Relaxed structures: W

In pure W, one W atom in 32 (12-fold site) was replaced by Al, Zn or Ir. All runs used one cell of 32 atoms, in which the atoms and the lattice relaxed.

Al substituting for W (12-fold site) in W (Pm-3n), 1 in 32, relaxed in r2SCAN (our DFT code):
{"group": "Im-3", "cell": {"a": 10.089}, "sites": [["Al", "2a", 0, 0, 0], ["W", "6b", 0, 0, 0.5], ["W", "8c", 0.25, 0.25, 0.25], ["W", "24g", 0, 0.1257, 0.2481], ["W", "24g", 0, 0.3758, 0.2506]]}

Al substituting for W (12-fold site) in W (Pm-3n), 1 in 32, relaxed in PBEsol (our DFT code):
{"group": "Im-3", "cell": {"a": 10.048}, "sites": [["Al", "2a", 0, 0, 0], ["W", "6b", 0, 0, 0.5], ["W", "8c", 0.25, 0.25, 0.25], ["W", "24g", 0, 0.1256, 0.2482], ["W", "24g", 0, 0.3756, 0.2507]]}

Al substituting for W (12-fold site) in W (Pm-3n), 1 in 32, relaxed in SG4 (VASP):
{"group": "Im-3", "cell": {"a": 10.062}, "sites": [["Al", "2a", 0, 0, 0], ["W", "6b", 0, 0, 0.5], ["W", "8c", 0.25, 0.25, 0.25], ["W", "24g", 0, 0.1256, 0.2482], ["W", "24g", 0, 0.3756, 0.2507]]}

Al substituting for W (12-fold site) in W (Pm-3n), 1 in 32, relaxed in r2SCAN+SOC (our DFT code):
{"group": "Im-3", "cell": {"a": 10.093}, "sites": [["Al", "2a", 0, 0, 0], ["W", "6b", 0, 0, 0.5], ["W", "8c", 0.25, 0.25, 0.25], ["W", "24g", 0, 0.1256, 0.2483], ["W", "24g", 0, 0.3757, 0.2506]]}

Al substituting for W (12-fold site) in W (Pm-3n), 1 in 32, relaxed in HSE06 (our DFT code):
{"group": "Im-3", "cell": {"a": 10.068}, "sites": [["Al", "2a", 0, 0, 0], ["W", "6b", 0, 0, 0.5], ["W", "8c", 0.25, 0.25, 0.25], ["W", "24g", 0, 0.1259, 0.2481], ["W", "24g", 0, 0.376, 0.2507]]}

Zn substituting for W (12-fold site) in W (Pm-3n), 1 in 32, relaxed in r2SCAN (our DFT code):
{"group": "Im-3", "cell": {"a": 10.084}, "sites": [["W", "6b", 0, 0, 0.5], ["W", "8c", 0.25, 0.25, 0.25], ["W", "24g", 0, 0.1255, 0.248], ["W", "24g", 0, 0.3756, 0.2507], ["Zn", "2a", 0, 0, 0]]}

Zn substituting for W (12-fold site) in W (Pm-3n), 1 in 32, relaxed in PBEsol (our DFT code):
{"group": "Im-3", "cell": {"a": 10.042}, "sites": [["W", "6b", 0, 0, 0.5], ["W", "8c", 0.25, 0.25, 0.25], ["W", "24g", 0, 0.1255, 0.248], ["W", "24g", 0, 0.3754, 0.2508], ["Zn", "2a", 0, 0, 0]]}

Zn substituting for W (12-fold site) in W (Pm-3n), 1 in 32, relaxed in SG4 (VASP):
{"group": "Im-3", "cell": {"a": 10.056}, "sites": [["W", "6b", 0, 0, 0.5], ["W", "8c", 0.25, 0.25, 0.25], ["W", "24g", 0, 0.1255, 0.2481], ["W", "24g", 0, 0.3755, 0.2508], ["Zn", "2a", 0, 0, 0]]}

Zn substituting for W (12-fold site) in W (Pm-3n), 1 in 32, relaxed in r2SCAN+SOC (our DFT code):
{"group": "Im-3", "cell": {"a": 10.088}, "sites": [["W", "6b", 0, 0, 0.5], ["W", "8c", 0.25, 0.25, 0.25], ["W", "24g", 0, 0.1254, 0.2481], ["W", "24g", 0, 0.3756, 0.2508], ["Zn", "2a", 0, 0, 0]]}

Zn substituting for W (12-fold site) in W (Pm-3n), 1 in 32, relaxed in HSE06 (our DFT code):
{"group": "Im-3", "cell": {"a": 10.065}, "sites": [["W", "6b", 0, 0, 0.5], ["W", "8c", 0.25, 0.25, 0.25], ["W", "24g", 0, 0.1257, 0.2482], ["W", "24g", 0, 0.376, 0.2508], ["Zn", "2a", 0, 0, 0]]}

Ir substituting for W (12-fold site) in W (Pm-3n), 1 in 32, relaxed in r2SCAN (our DFT code):
{"group": "Im-3", "cell": {"a": 10.088}, "sites": [["Ir", "2a", 0, 0, 0], ["W", "6b", 0, 0, 0.5], ["W", "8c", 0.25, 0.25, 0.25], ["W", "24g", 0, 0.1253, 0.2495], ["W", "24g", 0, 0.3753, 0.2504]]}

Ir substituting for W (12-fold site) in W (Pm-3n), 1 in 32, relaxed in PBEsol (our DFT code):
{"group": "Im-3", "cell": {"a": 10.047}, "sites": [["Ir", "2a", 0, 0, 0], ["W", "6b", 0, 0, 0.5], ["W", "8c", 0.25, 0.25, 0.25], ["W", "24g", 0, 0.1252, 0.2494], ["W", "24g", 0, 0.3753, 0.2505]]}

Ir substituting for W (12-fold site) in W (Pm-3n), 1 in 32, relaxed in SG4 (VASP):
{"group": "Im-3", "cell": {"a": 10.061}, "sites": [["Ir", "2a", 0, 0, 0], ["W", "6b", 0, 0, 0.5], ["W", "8c", 0.25, 0.25, 0.25], ["W", "24g", 0, 0.1252, 0.2494], ["W", "24g", 0, 0.3753, 0.2505]]}

Ir substituting for W (12-fold site) in W (Pm-3n), 1 in 32, relaxed in r2SCAN+SOC (our DFT code):
{"group": "Im-3", "cell": {"a": 10.092}, "sites": [["Ir", "2a", 0, 0, 0], ["W", "6b", 0, 0, 0.5], ["W", "8c", 0.25, 0.25, 0.25], ["W", "24g", 0, 0.1252, 0.2495], ["W", "24g", 0, 0.3752, 0.2504]]}

Ir substituting for W (12-fold site) in W (Pm-3n), 1 in 32, relaxed in HSE06 (our DFT code):
{"group": "Im-3", "cell": {"a": 10.067}, "sites": [["Ir", "2a", 0, 0, 0], ["W", "6b", 0, 0, 0.5], ["W", "8c", 0.25, 0.25, 0.25], ["W", "24g", 0, 0.1253, 0.2497], ["W", "24g", 0, 0.3752, 0.2505]]}
